Relaxed structures: Ga3AlAs2Bi2

In Ga3AlAs2Bi2, every Ga atom was replaced by B or In. Each began in the structure of Ga3AlAs2Bi2, and the atoms and the lattice relaxed within its symmetry.

In3AlAs2Bi2 (Cm), held on the lattice of Ga3AlAs2Bi2, relaxed in PBE (GPAW):
{"group": "Cm", "cell": {"a": 14.232, "b": 4.317, "c": 7.478, "beta": 99.96}, "sites": [["Al", "2a", 0.3216, 0, 0.452], ["As", "2a", 0.252, 0, 0.7243], ["As", "2a", 0.4926, 0, 0.5179], ["Bi", "2a", 0.0005, 0, 0.9942], ["Bi", "2a", 0.2564, 0.5, 0.2643], ["In", "2a", 0.0562, 0.5, 0.2187], ["In", "2a", 0.0694, 0, 0.6669], ["In", "2a", 0.3012, 0.5, 0.9116]]}
